Pt4Cu2InGa (I4/mmm)

This crystal was built from Pt2CuGa (P4/mmm) by replacing 50% of the Ga by In in an ordered pattern.

How was it computed?
We optimised the atoms and lattice with plane-wave r2SCAN in VASP, keeping the symmetry. For comparison we relaxed it with the hybrid HSE06 (VASP) and the machine-learned potential PET-OMat-S.

Computing times, on virtual CPUs of a shared Intel Xeon server
Method | k-points | One run
r2SCAN (VASP) | 8×8×8 | 3.9 min on 4 CPUs
SCAN (VASP) | 8×8×8 | 5.9 min on 4 CPUs
OFR2 (VASP) | 8×8×8 | 2.4 min on 4 CPUs
HSE06 (VASP) | 6×6×6 | 32 min on 16 CPUs
PET-OMat-S | n/a | under 1 s on 1 CPU
One run is the wall time to compute the 8-atom cell from scratch, at fixed geometry with those k-points, plus any analysis of its bands, orbitals and charges, which differs between methods. HSE06 (VASP) takes its exact exchange from every second k-point along each axis.

HSE06 tends to make a metal's bands too wide and its moments too large, so a GGA is often nearer to measurement. The density of states is a broadened average over interpolated bands, and can be 20% or more from the value at the Fermi level itself.

What does the calculation predict?
Formation energy (eV/atom): r2SCAN gives −0.449, HSE06 gives −0.558, PET-OMat-S gives −0.400
Volume per atom (Å³): r2SCAN gives 14.77, HSE06 gives 14.80, PET-OMat-S gives 15.14
Bulk modulus (GPa): r2SCAN gives 201, PET-OMat-S gives 176
Density of states within 0.4 eV of E_F (states/eV per atom): r2SCAN gives 0.24, HSE06 gives 0.19
Shear modulus (GPa): r2SCAN gives 73, PET-OMat-S gives 65
Debye temperature from elasticity (K): r2SCAN gives 298, PET-OMat-S gives 281

It has no band gap in r2SCAN. It has none in HSE06 either.

What is known of its stability?
At 0 K, PET-OMat-S finds no imaginary vibration in a supercell of 64 atoms. Its r2SCAN energy of mixing from Pt2CuGa and Pt2CuIn in the P4/mmm structure is +23 meV/atom.

Where are the atoms?
The crystal is tetragonal (I4/mmm). Its primitive cell in POSCAR format:
Pt4Cu2InGa
1.0
4.0061 0 3.6813
0 4.0061 3.6813
-4.0061 0 3.6813
Cu In Ga Pt
2 1 1 4
Direct
0 0 0
0.5 0 0.5
0 0.5 0.5
0.5 0.5 0
0 0.5 0
0.5 0.5 0.5
0.5 0 0
0 0 0.5